Relaxed structures from a DFT study of As on N's site in Si3N4 (P63/m)

They can include metastable forms and reference structures, such as a clean host or a free molecule. Learned potentials proposed many of the starting structures, and made any amorphous part.

A periodic cell (AsN95Si72, charge -2), relaxed in r2SCAN:
168
Lattice="0 13.1731 0 11.4083 6.5866 0 -3.8028 6.5866 -11.6244" pbc="T T T"
As -3.097 7.885 -10.905
N 3.767 10.908 -10.899
N 0.991 10.981 -10.9
Si -2.327 11.583 -10.896
Si 5.362 11.59 -10.902
Si 2.419 11.989 -10.907
N -2.417 13.345 -10.9
N 5.1 13.253 -10.906
N 1.339 15.107 -10.915
Si -0.214 15.842 -10.916
Si 6.653 15.959 -10.901
N 0.013 17.546 -10.908
N -2.753 17.596 -10.901
N 4.787 17.622 -10.901
N 7.466 17.583 -10.894
Si 1.591 18.239 -10.904
Si -1.342 18.625 -10.904
Si 6.174 18.681 -10.89
N 1.407 19.965 -10.899
N 5.179 21.73 -10.883
Si 3.572 22.385 -10.885
Si 5.226 14.465 -9.631
Si 0.175 10.493 -9.45
N 6.227 11.162 -9.453
N 2.363 12.944 -9.467
Si -2.423 14.316 -9.456
Si 2.201 14.671 -9.479
N -1.026 15.34 -9.47
N 3.74 15.387 -9.454
Si 7.83 23.687 -9.451
N 2.78 8.726 -9.425
N -0.012 8.776 -9.422
N -1.43 11.165 -9.449
Si 3.996 17.08 -9.432
N 2.42 17.808 -9.446
N -1.223 19.496 -9.378
N 6.175 19.592 -9.421
Si 1.364 20.896 -9.435
Si 6.021 21.311 -9.425
N 7.62 21.965 -9.447
Si -1.582 8.039 -9.308
N 6.423 15.59 -9.133
N 5.233 13.413 -8.055
Si -1.331 5.391 -7.957
Si 3.598 9.266 -7.99
N 1.002 10.993 -8.002
N 3.806 10.978 -8.012
Si -2.209 11.67 -7.976
Si 5.396 11.709 -8.026
Si 2.42 12.008 -8.021
N -2.378 13.391 -7.993
N 1.367 15.103 -8.026
Si -0.201 15.813 -8.024
N 0.031 17.515 -7.962
N 4.782 17.656 -7.983
Si 1.601 18.231 -7.985
Si 6.217 18.621 -7.979
N 1.416 19.956 -7.972
N 5.183 21.746 -7.974
N 8.637 24.183 -7.993
N -2.417 8.554 -7.873
Si 7.419 15.9 -7.862
N 7.619 17.618 -7.904
N 6.231 11.217 -6.565
N 2.401 12.956 -6.571
Si 5.223 14.335 -6.599
Si 2.244 14.683 -6.599
N -1.019 15.34 -6.584
N 3.826 15.374 -6.57
N -1.377 6.367 -6.511
Si 1.394 7.737 -6.528
Si -1.573 8.09 -6.465
N 0.016 8.777 -6.508
N 2.795 8.758 -6.536
Si 0.21 10.497 -6.537
Si 7.813 10.515 -6.548
N -1.362 11.22 -6.525
Si 4.024 17.09 -6.54
N 2.436 17.786 -6.53
N 6.199 19.57 -6.521
Si 8.986 20.92 -6.532
Si 6.021 21.29 -6.527
N 7.61 21.968 -6.54
N 6.61 15.362 -6.43
N 1.401 15.138 -5.165
Si -0.188 15.838 -5.16
N 0.014 4.384 -5.104
Si 1.6 5.063 -5.085
Si -1.368 5.422 -5.066
N 1.418 6.789 -5.077
N 5.19 8.56 -5.074
Si 3.607 9.26 -5.088
N 1.025 10.994 -5.09
N 3.813 10.971 -5.117
N 8.624 11.01 -5.093
Si 5.4 11.665 -5.114
Si 2.434 12.007 -5.123
N 5.223 13.385 -5.114
N 4.832 17.592 -5.084
Si 9.206 18.262 -5.067
Si 6.238 18.608 -5.077
N 9.01 19.979 -5.076
N 9.002 15.152 -5.028
Si 7.415 15.853 -5.017
N 7.621 17.57 -5.045
N 6.228 11.202 -3.66
N 2.425 12.95 -3.677
Si 5.201 14.323 -3.657
Si 2.234 14.676 -3.723
N -0.997 15.356 -3.747
N 3.82 15.364 -3.673
N 2.445 4.622 -3.635
N 6.198 6.378 -3.626
Si 1.388 7.745 -3.63
Si 6.035 8.104 -3.624
N 0.012 8.791 -3.613
N 2.789 8.756 -3.647
N 7.619 8.793 -3.629
Si 0.209 10.514 -3.629
Si 7.816 10.509 -3.64
N 10.01 12.978 -3.626
Si 9.831 14.698 -3.594
N 6.596 15.349 -3.587
Si 4.023 17.08 -3.638
N 10.042 17.814 -3.617
Si 9.016 20.926 -3.589
Si -0.186 2.721 -2.316
N 0.016 4.441 -2.256
N 1.386 15.135 -2.314
Si 1.597 5.077 -2.188
Si 6.224 5.427 -2.172
N 1.435 6.801 -2.177
N 5.168 8.518 -2.187
Si 3.602 9.23 -2.193
N 3.831 10.931 -2.237
N 1.033 11.008 -2.186
N 8.581 11.069 -2.195
Si 5.401 11.648 -2.202
Si 2.471 11.979 -2.228
Si 10.02 12.027 -2.174
N 5.216 13.371 -2.205
N 8.989 15.163 -2.158
N 4.808 17.583 -2.174
N 7.611 17.57 -2.16
Si 9.2 18.299 -2.155
N 9.03 6.83 -2.132
Si 7.401 15.856 -2.146
N 10.226 9.002 -1.045
Si 2.222 14.625 -0.878
N 2.579 12.909 -0.806
N 3.791 15.362 -0.758
Si 3.981 3.906 -0.726
N 2.375 4.575 -0.717
N 6.165 6.36 -0.724
Si 1.383 7.73 -0.718
Si 6.002 8.086 -0.729
N 0.017 8.79 -0.714
N 2.778 8.757 -0.74
N 7.541 8.802 -0.736
Si 0.225 10.514 -0.726
Si 7.795 10.495 -0.746
N 6.219 11.222 -0.739
N 9.978 13.004 -0.735
Si 5.168 14.309 -0.74
Si 9.826 14.723 -0.714
N 6.582 15.312 -0.718
N 10.032 17.751 -0.727
Si 9.025 7.879 -0.555

A periodic cell (AsN95Si72, charge -4), relaxed in r2SCAN:
168
Lattice="0 13.1731 0 11.4083 6.5866 0 -3.8028 6.5866 -11.6244" pbc="T T T"
As -3.545 6.82 -11.013
N 1.037 11.015 -10.899
N 3.843 10.991 -10.893
Si -2.236 11.618 -10.883
Si 5.461 11.727 -10.894
Si 2.453 12.019 -10.895
N -2.395 13.372 -10.893
N 4.975 13.416 -10.888
N 1.328 15.124 -10.893
Si -0.251 15.886 -10.89
N -2.663 17.326 -10.886
N -0.025 17.569 -10.893
N 4.769 17.63 -10.895
N 7.588 17.577 -10.897
Si 1.546 18.251 -10.9
Si 6.218 18.58 -10.902
Si -1.472 18.714 -10.907
N 1.459 19.98 -10.906
N 5.175 21.711 -10.895
Si 3.597 22.447 -10.892
Si 7.533 15.733 -10.752
Si -1.805 8.167 -9.821
N -0.043 8.824 -9.453
Si 1.29 20.932 -9.458
N 2.763 8.768 -9.448
Si 0.205 10.493 -9.45
N 6.221 11.14 -9.431
N -1.344 11.28 -9.428
N 2.367 12.965 -9.432
Si -2.421 14.31 -9.435
Si 5.132 14.373 -9.436
Si 2.167 14.687 -9.439
N -1.013 15.317 -9.417
N 3.731 15.389 -9.423
N 6.39 15.524 -9.361
Si 3.993 17.095 -9.443
N 2.404 17.793 -9.445
N 6.177 19.544 -9.443
N -1.161 19.565 -9.399
Si 6.003 21.263 -9.442
N 7.593 21.919 -9.407
Si 7.838 23.635 -9.45
Si -1.333 5.451 -8.023
N -2.465 8.515 -8.011
Si 3.573 9.255 -8.004
N 1.018 11.001 -7.979
N 3.797 10.975 -7.986
Si 5.393 11.648 -8.005
Si -2.209 11.652 -7.986
Si 2.413 12.015 -7.989
N -2.401 13.38 -7.964
N 5.198 13.375 -7.995
N 1.358 15.113 -7.961
Si -0.214 15.835 -7.968
Si 7.404 15.841 -8.017
N 4.786 17.625 -7.98
N 7.609 17.576 -7.966
Si 1.585 18.245 -7.994
Si 6.222 18.595 -7.996
N 1.44 19.971 -7.986
N 5.161 21.716 -7.985
N 8.643 24.171 -8
N 0.016 17.531 -7.94
Si -1.613 8.086 -6.611
Si 7.828 10.51 -6.555
N -1.387 6.363 -6.532
Si 1.373 7.737 -6.546
N -0.007 8.772 -6.535
N 2.78 8.761 -6.534
Si 0.207 10.482 -6.54
N -1.366 11.214 -6.524
N 6.234 11.204 -6.548
N 2.398 12.962 -6.532
Si 5.199 14.335 -6.548
Si 2.214 14.686 -6.515
N -1.017 15.337 -6.505
N 3.805 15.367 -6.535
N 6.579 15.368 -6.526
Si 4.009 17.088 -6.537
N 2.425 17.785 -6.529
N 6.2 19.554 -6.535
Si 8.984 20.916 -6.519
Si 6.013 21.277 -6.541
N 7.603 21.962 -6.527
N 0.006 4.378 -5.067
Si 1.592 5.057 -5.078
Si -1.37 5.427 -5.093
N 1.409 6.783 -5.086
N 5.182 8.551 -5.082
Si 3.594 9.255 -5.09
N 1.021 10.987 -5.082
N 3.807 10.971 -5.105
N 8.63 10.995 -5.092
Si 5.399 11.652 -5.096
Si 2.423 12.013 -5.087
N 5.228 13.377 -5.094
N 1.385 15.124 -5.053
N 8.991 15.13 -5.101
Si -0.197 15.833 -5.051
Si 7.412 15.84 -5.096
N 4.822 17.587 -5.083
N 7.617 17.564 -5.079
Si 9.206 18.243 -5.074
Si 6.232 18.597 -5.088
N 9.017 19.968 -5.062
N 6.235 11.182 -3.655
Si 9.82 14.685 -3.65
N -1.001 2.174 -3.603
N 2.437 4.613 -3.629
N 6.21 6.378 -3.64
Si 1.378 7.728 -3.632
Si 6.029 8.099 -3.631
N 2.788 8.734 -3.644
N 0.005 8.781 -3.635
N 7.619 8.779 -3.63
Si 0.222 10.501 -3.616
Si 7.822 10.499 -3.639
N 2.415 12.948 -3.642
N 10.011 12.961 -3.637
Si 5.202 14.328 -3.637
Si 2.208 14.678 -3.559
N 3.81 15.357 -3.648
N 6.595 15.366 -3.639
Si 4.019 17.072 -3.625
N 10.044 17.8 -3.62
Si 9.011 20.918 -3.6
N 3.845 10.911 -2.262
N 0.01 4.395 -2.191
Si 1.599 5.049 -2.164
Si 6.224 5.435 -2.177
N 1.416 6.78 -2.182
N 5.176 8.513 -2.187
Si 3.602 9.221 -2.188
N 1.045 10.988 -2.17
N 8.597 11.034 -2.193
Si 5.408 11.641 -2.19
Si 2.494 11.981 -2.193
Si 10.032 12.008 -2.178
N 5.299 13.366 -2.212
N 8.982 15.135 -2.198
Si 7.404 15.851 -2.18
N 4.822 17.604 -2.188
N 7.609 17.572 -2.187
Si 9.204 18.243 -2.157
Si -0.2 2.664 -2.102
N 1.383 15.117 -2.11
N 9.02 19.972 -2.147
N -0.008 8.752 -0.752
N 2.756 12.903 -0.831
N 3.867 15.377 -0.823
Si 4.028 3.888 -0.722
N 2.444 4.621 -0.714
N 6.182 6.379 -0.731
Si 1.381 7.725 -0.721
Si 8.973 7.806 -0.701
Si 5.99 8.099 -0.71
N 2.792 8.729 -0.74
N 7.556 8.804 -0.738
N 10.249 8.955 -0.724
Si 0.235 10.471 -0.708
Si 7.806 10.509 -0.726
N 6.212 11.199 -0.728
N 9.976 12.962 -0.733
Si 5.193 14.324 -0.746
Si 9.808 14.682 -0.732
N 6.619 15.35 -0.731
N 10.018 17.713 -0.733
Si 2.241 14.571 -0.533

A periodic cell (AsN95Si72, charge -3, atomic moments summing to 0.5 μB), relaxed in r2SCAN:
168
Lattice="0 13.1731 0 11.4083 6.5866 0 -3.8028 6.5866 -11.6244" pbc="T T T"
As -3.518 6.973 -11.282
N 1.018 10.999 -10.902
N 3.806 10.975 -10.895
Si -2.223 11.636 -10.883
Si 5.395 11.688 -10.909
Si 2.42 12.01 -10.899
N -2.399 13.381 -10.897
N 5.062 13.408 -10.885
N 1.337 15.117 -10.901
Si -0.232 15.866 -10.898
N -2.69 17.455 -10.896
N 0.007 17.556 -10.887
N 4.783 17.626 -10.896
N 7.607 17.565 -10.894
Si 1.583 18.246 -10.904
Si 6.229 18.58 -10.905
Si -1.374 18.675 -10.903
N 1.44 19.972 -10.898
N 5.171 21.719 -10.897
Si 3.581 22.429 -10.899
Si 7.511 15.756 -10.773
Si -1.772 8.171 -9.719
N 6.244 11.214 -9.461
Si 7.84 23.668 -9.456
N -0.034 8.809 -9.436
N 2.768 8.76 -9.447
Si 0.204 10.489 -9.445
N -1.343 11.275 -9.429
N 2.372 12.961 -9.442
Si -2.426 14.325 -9.443
Si 5.137 14.373 -9.433
Si 2.174 14.685 -9.448
N -1.02 15.338 -9.434
N 3.74 15.387 -9.436
N 6.419 15.503 -9.361
Si 4.003 17.095 -9.445
N 2.417 17.796 -9.443
N 6.194 19.549 -9.448
N -1.232 19.57 -9.41
Si 1.312 20.93 -9.449
Si 6.01 21.269 -9.449
N 7.597 21.951 -9.433
Si -1.342 5.453 -8.013
N -2.467 8.506 -7.994
Si 3.58 9.256 -8.004
N 1.024 10.997 -7.983
N 3.808 10.975 -8.001
Si -2.209 11.661 -7.989
Si 5.398 11.665 -8.011
Si 2.42 12.014 -7.995
N -2.405 13.389 -7.978
N 5.196 13.385 -7.992
N 1.359 15.12 -7.981
Si -0.214 15.842 -7.982
Si 7.399 15.846 -8
N 0.013 17.543 -7.963
N 4.796 17.62 -7.984
N 7.611 17.577 -7.969
Si 1.59 18.244 -7.994
Si 6.225 18.601 -7.996
N 1.426 19.966 -7.986
N 5.171 21.726 -7.994
N 8.64 24.182 -8.001
Si -1.609 8.091 -6.585
Si 7.826 10.514 -6.555
N 6.235 11.212 -6.556
N -1.385 6.37 -6.534
Si 1.372 7.742 -6.547
N -0.008 8.779 -6.535
N 2.782 8.763 -6.539
Si 0.208 10.49 -6.542
N -1.367 11.217 -6.531
N 2.398 12.966 -6.543
Si 5.193 14.341 -6.544
Si 2.211 14.69 -6.533
N -1.021 15.347 -6.526
N 3.801 15.373 -6.542
N 6.578 15.369 -6.52
Si 4.012 17.092 -6.538
N 2.428 17.79 -6.534
N 6.2 19.559 -6.538
Si 8.984 20.922 -6.529
Si 6.015 21.282 -6.545
N 7.604 21.967 -6.537
N 0.006 4.385 -5.079
Si 1.593 5.064 -5.084
Si -1.37 5.432 -5.092
N 1.406 6.789 -5.09
N 5.182 8.556 -5.088
Si 3.595 9.26 -5.092
N 1.02 10.996 -5.086
N 3.806 10.976 -5.112
N 8.629 11.003 -5.096
Si 5.397 11.657 -5.101
Si 2.423 12.018 -5.094
N 5.222 13.381 -5.095
N 1.381 15.129 -5.078
N 8.985 15.14 -5.094
Si -0.2 15.84 -5.073
Si 7.405 15.847 -5.088
N 4.822 17.589 -5.084
N 7.615 17.568 -5.08
Si 9.203 18.248 -5.08
Si 6.229 18.602 -5.089
N 9.014 19.972 -5.075
N 6.234 11.192 -3.659
N -1.009 2.182 -3.63
N 2.435 4.624 -3.633
N 6.203 6.377 -3.638
Si 1.373 7.736 -3.637
Si 6.024 8.101 -3.635
N 2.783 8.743 -3.649
N 0.001 8.79 -3.633
N 7.613 8.782 -3.632
Si 0.218 10.509 -3.623
Si 7.82 10.504 -3.645
N 2.416 12.958 -3.649
N 10.008 12.97 -3.64
Si 5.194 14.328 -3.636
Si 2.204 14.69 -3.594
Si 9.818 14.691 -3.647
N 3.808 15.362 -3.648
N 6.591 15.359 -3.635
Si 4.013 17.078 -3.63
N 10.039 17.8 -3.625
Si 9.006 20.923 -3.614
N 3.846 10.916 -2.259
N 0.008 4.411 -2.202
Si 1.596 5.064 -2.172
Si 6.217 5.427 -2.179
N 1.415 6.795 -2.182
N 5.173 8.514 -2.188
Si 3.602 9.226 -2.196
N 1.04 11.003 -2.178
N 8.594 11.048 -2.202
Si 5.412 11.644 -2.192
Si 2.493 11.982 -2.207
Si 10.03 12.022 -2.182
N 5.27 13.37 -2.204
N 1.376 15.149 -2.162
N 8.98 15.136 -2.192
Si 7.396 15.845 -2.177
N 4.817 17.587 -2.184
N 7.601 17.566 -2.187
Si 9.194 18.244 -2.168
N 9.012 19.971 -2.164
Si -0.22 2.687 -2.136
N 10.198 9.013 -0.768
N 2.737 12.893 -0.819
N 3.809 15.366 -0.78
Si 4.006 3.886 -0.726
N 2.433 4.629 -0.718
N 6.181 6.37 -0.73
Si 1.377 7.741 -0.725
Si 8.984 7.8 -0.72
Si 5.993 8.092 -0.72
N 2.788 8.749 -0.741
N -0.003 8.781 -0.738
N 7.557 8.79 -0.734
Si 0.224 10.507 -0.717
Si 7.827 10.494 -0.733
N 6.227 11.197 -0.735
N 9.993 12.969 -0.729
Si 5.162 14.32 -0.736
Si 9.814 14.693 -0.731
N 6.588 15.345 -0.733
N 9.993 17.711 -0.73
Si 2.173 14.572 -0.599

A periodic cell (AsN95Si72, charge -1, atomic moments summing to 0.4 μB), relaxed in r2SCAN:
168
Lattice="0 13.1731 0 11.4083 6.5866 0 -3.8028 6.5866 -11.6244" pbc="T T T"
As -3.059 7.883 -10.903
N 1.001 10.988 -10.9
N 3.801 10.966 -10.899
Si -2.295 11.612 -10.897
Si 5.395 11.659 -10.901
Si 2.418 12.001 -10.906
N -2.411 13.361 -10.901
N 5.192 13.371 -10.903
N 1.34 15.109 -10.913
Si -0.217 15.845 -10.913
Si 6.773 16.017 -10.899
N 0.023 17.546 -10.904
N -2.748 17.605 -10.9
N 4.801 17.612 -10.898
N 7.488 17.619 -10.893
Si 1.599 18.24 -10.899
Si -1.329 18.623 -10.901
Si 6.167 18.698 -10.889
N 1.426 19.967 -10.895
N 5.188 21.753 -10.883
Si 3.592 22.429 -10.885
N -1.42 11.168 -9.453
N 6.241 11.205 -9.45
N 2.381 12.951 -9.463
Si -2.424 14.326 -9.455
Si 5.17 14.393 -9.474
Si 2.189 14.673 -9.474
N -1.024 15.345 -9.464
N 3.745 15.378 -9.458
N 0.003 8.78 -9.42
N 2.789 8.752 -9.434
Si 0.185 10.496 -9.449
Si 4.002 17.08 -9.431
N 2.427 17.799 -9.444
N -1.216 19.495 -9.376
N 6.168 19.599 -9.419
Si 1.385 20.904 -9.436
Si 6.022 21.321 -9.426
N 7.619 21.976 -9.446
Si 7.838 23.697 -9.449
Si -1.558 8.038 -9.301
N 6.409 15.533 -9.193
Si -1.327 5.392 -7.952
Si 3.597 9.265 -7.987
N 1.005 10.999 -8.001
N 3.806 10.977 -8.006
Si -2.214 11.661 -7.985
Si 5.397 11.676 -8.005
Si 2.421 12.009 -8.014
N -2.388 13.384 -8.001
N 5.209 13.39 -8.006
N 1.367 15.106 -8.02
Si -0.202 15.819 -8.014
N 0.035 17.519 -7.956
N 4.791 17.636 -7.983
Si 1.606 18.233 -7.984
Si 6.215 18.619 -7.981
N 1.43 19.959 -7.977
N 5.187 21.755 -7.974
N 8.641 24.183 -7.987
N -2.423 8.546 -7.881
Si 7.405 15.877 -7.893
N 7.609 17.596 -7.939
N 6.237 11.213 -6.551
N 2.404 12.956 -6.566
Si 5.208 14.334 -6.551
Si 2.234 14.681 -6.588
N -1.019 15.338 -6.574
N 3.818 15.371 -6.561
N -1.375 6.366 -6.507
Si 1.394 7.736 -6.529
Si -1.577 8.089 -6.468
N 0.012 8.776 -6.514
N 2.793 8.759 -6.536
Si 0.21 10.495 -6.54
Si 7.821 10.509 -6.542
N -1.367 11.211 -6.535
N 6.602 15.354 -6.45
Si 4.021 17.09 -6.535
N 2.436 17.785 -6.528
N 6.199 19.566 -6.526
Si 8.987 20.916 -6.544
Si 6.022 21.288 -6.529
N 7.612 21.964 -6.539
N 1.393 15.134 -5.153
N 0.012 4.381 -5.088
Si 1.599 5.061 -5.082
Si -1.367 5.422 -5.062
N 1.417 6.786 -5.078
N 5.189 8.558 -5.077
Si 3.604 9.256 -5.087
N 1.025 10.994 -5.093
N 3.813 10.969 -5.112
N 8.629 11.005 -5.087
Si 5.4 11.656 -5.099
Si 2.434 12.006 -5.118
N 5.221 13.378 -5.091
Si -0.193 15.837 -5.143
N 4.829 17.587 -5.081
N 7.617 17.565 -5.059
Si 9.203 18.25 -5.08
Si 6.234 18.604 -5.081
N 9.008 19.969 -5.092
N 8.997 15.147 -5.031
Si 7.411 15.848 -5.029
N 2.427 12.95 -3.673
Si 2.228 14.674 -3.714
N -1.005 15.347 -3.722
N 3.816 15.362 -3.661
N 2.438 4.617 -3.631
N 6.201 6.377 -3.63
Si 1.387 7.74 -3.63
Si 6.029 8.101 -3.628
N 0.012 8.787 -3.616
N 2.788 8.752 -3.644
N 7.615 8.788 -3.63
Si 0.216 10.507 -3.633
Si 7.818 10.506 -3.637
N 6.233 11.2 -3.649
N 10.009 12.974 -3.62
Si 5.199 14.323 -3.638
Si 9.831 14.696 -3.596
N 6.594 15.35 -3.593
Si 4.018 17.08 -3.634
N 10.044 17.805 -3.628
Si 9.004 20.922 -3.631
Si -0.2 2.699 -2.28
N 1.38 15.128 -2.299
N 0.005 4.418 -2.218
Si 1.591 5.069 -2.183
Si 6.223 5.427 -2.178
N 1.423 6.795 -2.176
N 5.169 8.521 -2.187
Si 3.601 9.234 -2.194
N 3.836 10.933 -2.233
N 1.036 11.009 -2.19
N 8.592 11.049 -2.188
Si 5.407 11.648 -2.192
Si 2.475 11.98 -2.226
Si 10.02 12.027 -2.169
N 5.232 13.373 -2.189
N 8.992 15.172 -2.161
Si 7.401 15.854 -2.152
N 4.809 17.588 -2.175
N 7.609 17.567 -2.168
Si 9.2 18.265 -2.173
N 9.005 19.978 -2.176
N 10.21 8.945 -0.98
Si 2.245 14.624 -0.878
N 2.587 12.909 -0.802
N 3.806 15.366 -0.754
Si 3.989 3.909 -0.726
N 2.384 4.579 -0.715
N 6.183 6.367 -0.727
Si 1.381 7.739 -0.723
Si 8.969 7.806 -0.707
Si 5.99 8.088 -0.729
N 0.015 8.802 -0.717
N 2.78 8.76 -0.74
N 7.547 8.793 -0.728
Si 0.233 10.524 -0.726
Si 7.803 10.495 -0.741
N 6.227 11.213 -0.731
N 9.971 13.011 -0.733
Si 5.188 14.317 -0.729
Si 9.826 14.733 -0.715
N 6.591 15.339 -0.711
N 10.045 17.793 -0.727

A periodic cell (AsN95Si72, charge +1, atomic moments summing to 0.6 μB), relaxed in r2SCAN:
168
Lattice="0 13.1731 0 11.4083 6.5866 0 -3.8028 6.5866 -11.6244" pbc="T T T"
As -3.102 7.812 -10.897
N 1.008 10.987 -10.897
N 3.808 10.979 -10.899
Si -2.216 11.662 -10.896
Si 5.403 11.652 -10.899
Si 2.417 12 -10.902
N -2.396 13.386 -10.899
N 5.19 13.384 -10.899
N 1.347 15.102 -10.903
Si -0.213 15.835 -10.902
Si 6.661 16.261 -10.896
N 5 17.409 -10.893
N 0.054 17.536 -10.897
N -2.737 17.598 -10.899
N 7.558 17.682 -10.893
Si 1.624 18.242 -10.895
Si -1.305 18.591 -10.897
Si 6.22 18.763 -10.888
N 1.428 19.963 -10.894
N 5.186 21.767 -10.889
Si 3.59 22.441 -10.891
N -1.402 11.172 -9.451
N 2.388 12.945 -9.452
Si 2.168 14.657 -9.455
N 3.748 15.347 -9.451
N 2.481 17.808 -9.454
N 0.004 8.78 -9.429
N 2.787 8.761 -9.44
Si 0.201 10.495 -9.443
N 6.248 11.211 -9.449
Si -2.421 14.337 -9.445
Si 5.106 14.295 -9.418
N -1.019 15.35 -9.447
N 6.392 15.479 -9.367
Si 4.02 17.04 -9.402
N -1.251 19.502 -9.399
N 6.133 19.607 -9.416
Si 1.392 20.905 -9.438
Si 6.012 21.342 -9.426
N 7.615 21.974 -9.445
Si 7.844 23.692 -9.448
Si -1.55 8.053 -9.309
Si -1.334 5.393 -7.956
Si 3.587 9.262 -7.984
N 1.007 10.992 -7.994
N 3.804 10.974 -7.998
Si 5.401 11.637 -7.991
Si -2.218 11.653 -7.991
Si 2.417 12.002 -7.998
N -2.398 13.377 -8.001
N 5.212 13.364 -7.98
N 1.364 15.111 -8.002
Si -0.206 15.829 -7.992
Si 7.378 15.864 -7.967
N 0.045 17.533 -7.97
N 4.817 17.587 -7.975
N 7.593 17.577 -8.002
Si 1.623 18.238 -7.987
Si 6.21 18.619 -7.976
N 1.43 19.959 -7.984
N 5.181 21.761 -7.973
N 8.645 24.173 -7.986
N -2.453 8.537 -7.913
N 2.4 12.952 -6.553
Si 2.215 14.673 -6.562
N -1.385 6.366 -6.517
Si 1.384 7.734 -6.531
Si -1.596 8.089 -6.483
N -0.005 8.77 -6.531
N 2.783 8.758 -6.534
Si 0.203 10.488 -6.539
Si 7.824 10.497 -6.54
N -1.38 11.197 -6.544
N 6.24 11.2 -6.539
Si 5.187 14.321 -6.527
N -1.022 15.342 -6.546
N 3.803 15.358 -6.549
N 6.578 15.353 -6.519
Si 4.015 17.074 -6.521
N 2.438 17.784 -6.528
N 6.188 19.558 -6.528
Si 8.987 20.91 -6.543
Si 6.017 21.287 -6.529
N 7.61 21.953 -6.538
N 0.006 4.381 -5.071
Si 1.594 5.06 -5.079
Si -1.373 5.421 -5.069
N 1.411 6.784 -5.08
N 5.18 8.551 -5.078
Si 3.596 9.253 -5.084
N 1.019 10.989 -5.094
N 3.811 10.966 -5.095
N 8.633 10.99 -5.085
Si 5.401 11.645 -5.086
Si 2.428 12.001 -5.105
N 5.219 13.369 -5.08
N 1.371 15.126 -5.125
Si -0.209 15.838 -5.098
Si 7.393 15.844 -5.07
N 4.822 17.575 -5.075
N 7.607 17.559 -5.086
Si 9.198 18.235 -5.088
Si 6.224 18.597 -5.08
N 9.014 19.959 -5.093
N 8.974 15.135 -5.05
N -1.025 2.174 -3.65
N 2.417 12.948 -3.656
Si 2.209 14.67 -3.69
N 2.425 4.61 -3.624
N 6.197 6.371 -3.63
Si 1.382 7.735 -3.63
Si 6.016 8.093 -3.632
N 0.004 8.778 -3.625
N 2.784 8.753 -3.635
N 7.606 8.774 -3.627
Si 0.216 10.496 -3.636
Si 7.821 10.49 -3.643
N 6.244 11.197 -3.635
N 9.998 12.968 -3.62
Si 5.186 14.321 -3.63
Si 9.82 14.695 -3.612
N 6.58 15.35 -3.621
N 3.798 15.356 -3.64
Si 4.008 17.074 -3.628
N 10.039 17.786 -3.636
Si 8.988 20.909 -3.645
N 1.351 15.119 -2.261
Si -0.225 2.688 -2.201
N -0.008 4.4 -2.158
Si 1.588 5.065 -2.176
Si 6.218 5.417 -2.183
N 1.409 6.789 -2.172
N 5.169 8.524 -2.184
Si 3.599 9.241 -2.188
N 3.847 10.945 -2.2
N 1.038 10.999 -2.189
N 8.624 10.999 -2.187
Si 5.425 11.65 -2.179
Si 2.468 11.977 -2.215
Si 10.018 12.029 -2.175
N 5.234 13.371 -2.178
N 8.982 15.173 -2.175
Si 7.388 15.85 -2.174
N 4.81 17.579 -2.175
N 7.605 17.562 -2.177
Si 9.202 18.225 -2.183
N 9.013 19.951 -2.193
Si 2.254 14.635 -0.865
Si 8.908 7.709 -0.754
N 10.197 8.892 -0.801
Si 7.824 10.454 -0.762
N 2.553 12.912 -0.773
Si 4.003 3.908 -0.725
N 2.401 4.585 -0.715
N 6.191 6.36 -0.729
Si 1.382 7.75 -0.729
Si 5.971 8.072 -0.729
N 0.01 8.801 -0.722
N 2.784 8.763 -0.733
N 7.551 8.761 -0.724
Si 0.239 10.519 -0.725
N 6.285 11.222 -0.712
N 9.937 13.018 -0.736
Si 5.194 14.318 -0.725
Si 9.815 14.753 -0.726
N 6.588 15.348 -0.718
N 3.807 15.366 -0.742
N 10.05 17.797 -0.726
